Relaxed structures: NbAlC

In NbAlC, every Nb atom was replaced by Ti, Zr or Mo. Each began in the structure of NbAlC, and the atoms and the lattice relaxed within its symmetry.

NbAlC (P4/nmm), relaxed in r2SCAN (our DFT code):
{"group": "P4/nmm", "origin": 2, "cell": {"a": 3.163, "c": 7.856}, "sites": [["Al", "2c", 0.25, 0.25, 0.4017], ["C", "2c", 0.25, 0.25, 0.1453], ["Nb", "2c", 0.25, 0.25, 0.8695]]}

NbAlC (P4/nmm), relaxed in TM (VASP):
{"group": "P4/nmm", "origin": 2, "cell": {"a": 3.147, "c": 7.843}, "sites": [["Al", "2c", 0.25, 0.25, 0.4015], ["C", "2c", 0.25, 0.25, 0.1449], ["Nb", "2c", 0.25, 0.25, 0.8694]]}

TiAlC (P4/nmm), relaxed in PBEsol (our DFT code):
{"group": "P4/nmm", "origin": 2, "cell": {"a": 3.07, "c": 7.664}, "sites": [["Al", "2c", 0.25, 0.25, 0.3953], ["C", "2c", 0.25, 0.25, 0.1372], ["Ti", "2c", 0.25, 0.25, 0.8681]]}

TiAlC (P4/nmm), relaxed in TM (VASP):
{"group": "P4/nmm", "origin": 2, "cell": {"a": 3.088, "c": 7.59}, "sites": [["Al", "2c", 0.25, 0.25, 0.3988], ["C", "2c", 0.25, 0.25, 0.139], ["Ti", "2c", 0.25, 0.25, 0.8649]]}

ZrAlC (P4/nmm), relaxed in r2SCAN (our DFT code):
{"group": "P4/nmm", "origin": 2, "cell": {"a": 3.386, "c": 7.404}, "sites": [["Al", "2c", 0.25, 0.25, 0.417], ["C", "2c", 0.25, 0.25, 0.1507], ["Zr", "2c", 0.25, 0.25, 0.849]]}

ZrAlC (P4/nmm), relaxed in PBEsol (our DFT code):
{"group": "P4/nmm", "origin": 2, "cell": {"a": 3.359, "c": 7.395}, "sites": [["Al", "2c", 0.25, 0.25, 0.416], ["C", "2c", 0.25, 0.25, 0.1496], ["Zr", "2c", 0.25, 0.25, 0.85]]}

ZrAlC (P4/nmm), relaxed in TM (VASP):
{"group": "P4/nmm", "origin": 2, "cell": {"a": 3.368, "c": 7.386}, "sites": [["Al", "2c", 0.25, 0.25, 0.4173], ["C", "2c", 0.25, 0.25, 0.1504], ["Zr", "2c", 0.25, 0.25, 0.8484]]}

MoAlC (P4/nmm), unstable to distortion according to a learned potential, relaxed in PBEsol (our DFT code):
{"group": "P4/nmm", "origin": 2, "cell": {"a": 3.007, "c": 8.281}, "sites": [["Al", "2c", 0.25, 0.25, 0.3961], ["C", "2c", 0.25, 0.25, 0.1485], ["Mo", "2c", 0.25, 0.25, 0.8847]]}

MoAlC (P4/nmm), unstable to distortion according to a learned potential, relaxed in TM (VASP):
{"group": "P4/nmm", "origin": 2, "cell": {"a": 3.021, "c": 8.192}, "sites": [["Al", "2c", 0.25, 0.25, 0.3987], ["C", "2c", 0.25, 0.25, 0.1502], ["Mo", "2c", 0.25, 0.25, 0.8833]]}

MoAlC (P4/nmm), held on the lattice of NbAlC, relaxed in r2SCAN (our DFT code):
{"group": "P4/nmm", "origin": 2, "cell": {"a": 3.163, "c": 7.856}, "sites": [["Al", "2c", 0.25, 0.25, 0.4008], ["C", "2c", 0.25, 0.25, 0.145], ["Mo", "2c", 0.25, 0.25, 0.8808]]}

MoAlC (P4/nmm), held on the lattice of NbAlC, relaxed in PBEsol (our DFT code):
{"group": "P4/nmm", "origin": 2, "cell": {"a": 3.132, "c": 7.985}, "sites": [["Al", "2c", 0.25, 0.25, 0.3981], ["C", "2c", 0.25, 0.25, 0.1438], ["Mo", "2c", 0.25, 0.25, 0.8826]]}

MoAlC (P4/nmm), held on the lattice of NbAlC, relaxed in TM (VASP):
{"group": "P4/nmm", "origin": 2, "cell": {"a": 3.147, "c": 7.842}, "sites": [["Al", "2c", 0.25, 0.25, 0.4011], ["C", "2c", 0.25, 0.25, 0.1453], ["Mo", "2c", 0.25, 0.25, 0.88]]}
